Computed properties of Ti3SeS2 (Cm)

The starting structure is that of TiS (P-6m2), with 1/3 of the S replaced by Se in one ordered arrangement.

We optimised the atoms and lattice with plane-wave PBEsol, keeping the symmetry. For comparison we relaxed it with the machine-learned potential PET-MAD-S 1.6.

Computing times, on virtual CPUs of a shared Intel Xeon (Granite Rapids) server
Method | k-points | One run
PBEsol | 12×12×6 | 2.4 min on 2 CPUs
r2SCAN | 12×12×6 | 4 min on 1 CPU
PET-MAD-S 1.6 | n/a | under 1 s on 1 CPU
One run is the wall time to compute the 6-atom cell from scratch, at fixed geometry with those k-points, plus any analysis of its bands, orbitals and charges, which differs between methods.

The density of states is a broadened average over interpolated bands, and can be 20% or more from the value at the Fermi level itself. The orbitals' densities at the program's own Fermi level add up to more than the PBEsol density of states. Two such values in three are over 10% too low, and some by half. The formation energy's elemental references include the S8 molecule.

Property | PBEsol | PET-MAD-S 1.6
Formation energy (eV/atom) | −1.504 | −1.540
Volume per atom (Å³) | 15.04 | 15.65
Bulk modulus (GPa) | 147 | 119
Density of states at E_F (states/eV per atom) | 0.19 | n/a
Shear modulus (GPa) | 103 | 76
Highest phonon at Γ (cm⁻¹) | 375 | 356

It has no band gap in PBEsol, and the states at the Fermi level are mainly Ti d.

At 0 K, PBEsol finds no imaginary vibration at the zone centre.

{"space_group": "Cm (No. 8)", "abc_angstrom": [8.625, 3.27, 6.526], "angles": [90, 101.35, 90], "sites": [["S", "2a", 0.8339, 0, 0.8333], ["S", "2a", 0.501, 0, 0.4992], ["Ti", "2a", 0.4405, 0, 0.1076], ["Ti", "2a", 0.7819, 0, 0.4546], ["Ti", "2a", 0.111, 0, 0.7705], ["Se", "2a", 0.1649, 0, 0.1681]]}